Relaxed structures: PdNi2

One point defect at a time was put into PdNi2: Pd vacancy; Ni-on-Pd antisite; O interstitial. The perfect cell has 27 atoms. Its lattice was held, and the atoms relaxed.

A neutral Pd vacancy in PdNi2 (P-3m1), 27-atom cell, spin-polarized, relaxed in PBE (VASP):
{"group": "R-3m", "cell": {"a": 7.922, "c": 18.777}, "sites": [["Ni", "18h", 0.1079, 0.554, 0.2178], ["Ni", "18h", 0.1087, 0.2175, 0.8847], ["Ni", "18h", 0.111, 0.222, 0.219], ["Pd", "6c", 0, 0, 0.3347], ["Pd", "18f", 0, 0.3255, 0]]}

A neutral Ni-on-Pd antisite in PdNi2 (P-3m1), 27-atom cell, spin-polarized, relaxed in PBE (VASP):
{"group": "R-3m", "cell": {"a": 7.922, "c": 18.777}, "sites": [["Ni", "3a", 0, 0, 0], ["Ni", "18h", 0.1091, 0.2181, 0.8853], ["Ni", "18h", 0.1107, 0.5553, 0.2177], ["Ni", "18h", 0.1111, 0.5555, 0.8847], ["Pd", "6c", 0, 0, 0.3335], ["Pd", "18f", 0, 0.3294, 0]]}

A neutral O interstitial in PdNi2 (P-3m1), 27-atom cell, spin-polarized, relaxed in PBE (VASP):
28
Lattice="0 4.5739 6.2591 -3.9611 2.2869 -6.2591 -3.9611 -2.2869 6.2591" pbc="T T T"
Ni -4.028 0.856 -2.161
Pd -2.641 0.054 -0.072
Pd -5.275 0.061 0
Pd -3.963 2.333 0.001
O -2.641 4.629 1.969
Ni -3.914 -0.681 2.152
Ni -1.368 -0.681 2.152
Ni -6.602 -0.444 2.235
Ni -2.641 1.524 2.153
Ni -7.911 1.586 2.183
Ni -5.293 1.586 2.183
Ni -4.189 3.734 2.235
Ni -6.602 3.852 2.183
Ni -2.641 -1.472 4.087
Ni -5.215 -1.431 4.098
Ni -3.963 0.817 4.087
Ni -1.319 0.817 4.087
Ni -6.602 0.871 4.139
Ni -2.641 3.027 4.098
Ni -7.875 3.076 4.139
Ni -5.328 3.076 4.139
Pd -6.602 2.341 6.171
Pd -3.968 -2.226 6.259
Pd -5.279 0.046 6.26
Pd -2.641 0.054 6.267
Pd -3.952 2.344 6.259
Pd -1.329 2.344 6.259
Ni -5.053 1.447 8.494
